Relaxed structures: CaCoO2

Superlattices of CaCoO2 and SrCoO2 were built with (001) interfaces. Each has n planes of Ca and then n of Sr, and n was varied. Each stands free: its atoms and lattice relaxed, so the two kinds of layer share one in-plane lattice. The two pure crystals are given unstrained, in the same structure.

SrCaCo2O4 (P4/mmm), 2 + 2 superlattice, spin-polarized, relaxed in PBE (VASP):
{"group": "P4/mmm", "cell": {"a": 3.833, "c": 13.646}, "sites": [["Ca", "2h", 0.5, 0.5, 0.3808], ["Co", "1a", 0, 0, 0], ["Co", "1b", 0, 0, 0.5], ["Co", "2g", 0, 0, 0.267], ["O", "2e", 0, 0.5, 0.5], ["O", "2f", 0, 0.5, 0], ["O", "4i", 0, 0.5, 0.265], ["Sr", "2h", 0.5, 0.5, 0.131]]}

SrCoO2 (P4/mmm), spin-polarized, relaxed in PBE (VASP):
{"group": "P4/mmm", "cell": {"a": 3.856, "c": 3.585}, "sites": [["Co", "1a", 0, 0, 0], ["O", "2f", 0, 0.5, 0], ["Sr", "1d", 0.5, 0.5, 0.5]]}
